Relaxed structures: VS2

In a sheet of VS2, every V atom was replaced by Cr, Nb or Ta. Each began in the structure of VS2, and the atoms and the in-plane lattice relaxed within its symmetry.

A sheet of CrS2, relaxed in PBE (GPAW):
3
Lattice="3.0433 0 0 -1.5216 2.6355 0 0 0 15.9266" pbc="T T F"
S 1.522 0.879 6.492
Cr 0 1.757 7.963
S 1.522 0.879 9.435

A sheet of NbS2, held on the lattice of VS2, relaxed in PBE (GPAW):
3
Lattice="3.1857 0 0 -1.5929 2.7589 0 0 0 15.9599" pbc="T T F"
S 1.593 0.92 6.366
Nb 0 1.839 7.98
S 1.593 0.92 9.594
